Crystal record: YPd2SiP (I4mm)

This crystal was modelled from CaPd2SiP (I4mm) by replacing Ca by Y.

Method
The geometry is from r2SCAN (VASP, 450 eV cutoff) under symmetry constraints. Single-point runs followed with the hybrid HSE06 (VASP). Values from PBEsol (VASP) and the machine-learned potential SevenNet-l3i5 follow a separate relaxation.

Computing times, on virtual CPUs of a shared Intel Xeon server
Method | k-points | One run
r2SCAN (VASP) | 9×9×9 | 3.3 min on 1 CPU
PBEsol (VASP) | 9×9×9 | 53 s on 1 CPU
MN15-L (VASP) | 9×9×9 | 13 min on 2 CPUs
LAK (VASP) | 9×9×9 | 4 min on 1 CPU
HSE06 (VASP) | 8×8×8 | 9.6 min on 16 CPUs
SevenNet-l3i5 | n/a | under 1 s on 1 CPU
One run is the wall time to compute the 5-atom cell from scratch, at fixed geometry with those k-points, plus any analysis of its bands, orbitals and charges, which differs between methods. HSE06 (VASP) takes its exact exchange from every second k-point along each axis.

The formation energy's elemental references include orthorhombic P. HSE06 tends to make a metal's bands too wide and its moments too large, so a GGA is often nearer to measurement. The density of states is a broadened average over interpolated bands, and can be 20% or more from the value at the Fermi level itself.

Structure
The crystal is tetragonal, I4mm (No. 107), with a = 4.092 Å, c = 9.963 Å. Its sites are Si 2a (0, 0, 0.618); P 2a (0, 0, 0.393); Y 2a (0, 0, 0.000); Pd 4b (0, 1/2, 0.249).

Properties
Property | r2SCAN | HSE06 | PBEsol | SevenNet-l3i5
Formation energy (eV/atom) | −1.052 | n/a | −1.064 | −0.985
Volume per atom (Å³) | 16.69 | n/a | 16.29 | 17.00
Bulk modulus (GPa) | n/a | n/a | n/a | 135
Density of states within 0.4 eV of E_F (states/eV per atom) | 0.36 | 0.28 | 0.38 | n/a

It has no band gap in r2SCAN, and the states at the Fermi level are mainly Pd d and Y d. It has none in HSE06 either.

Stability
At 0 K, SevenNet-l3i5 finds no imaginary vibration in a supercell of 40 atoms.